Relaxed structures: GeSiC2

In GeSiC2, every Si atom was replaced by Sn or Pb. Each began in the structure of GeSiC2, and the atoms and the lattice relaxed within its symmetry.

GeSiC2 (P-6m2), relaxed in rVV10 (our DFT code):
{"group": "P-6m2", "cell": {"a": 3.182, "c": 7.179}, "sites": [["C", "1b", 0, 0, 0.5], ["C", "1c", "1/3", "2/3", 0], ["Ge", "1a", 0, 0, 0], ["Si", "1f", "2/3", "1/3", 0.5]]}

GeSnC2 (P-6m2), unstable to distortion according to a learned potential, relaxed in rVV10 (our DFT code):
{"group": "P-6m2", "cell": {"a": 3.465, "c": 7.024}, "sites": [["C", "1b", 0, 0, 0.5], ["C", "1c", "1/3", "2/3", 0], ["Ge", "1a", 0, 0, 0], ["Sn", "1f", "2/3", "1/3", 0.5]]}

GeSnC2 (P-6m2), unstable to distortion according to a learned potential, relaxed in LDA (GPAW):
{"group": "P-6m2", "cell": {"a": 3.396, "c": 6.506}, "sites": [["C", "1b", 0, 0, 0.5], ["C", "1c", "1/3", "2/3", 0], ["Ge", "1a", 0, 0, 0], ["Sn", "1f", "2/3", "1/3", 0.5]]}

GePbC2 (P-6m2), unstable to distortion according to a learned potential, relaxed in rVV10 (our DFT code):
{"group": "P-6m2", "cell": {"a": 3.561, "c": 6.921}, "sites": [["C", "1b", 0, 0, 0.5], ["C", "1c", "1/3", "2/3", 0], ["Ge", "1a", 0, 0, 0], ["Pb", "1f", "2/3", "1/3", 0.5]]}

GePbC2 (P-6m2), unstable to distortion according to a learned potential, relaxed in LDA (GPAW):
{"group": "P-6m2", "cell": {"a": 3.478, "c": 6.451}, "sites": [["C", "1b", 0, 0, 0.5], ["C", "1c", "1/3", "2/3", 0], ["Ge", "1a", 0, 0, 0], ["Pb", "1f", "2/3", "1/3", 0.5]]}
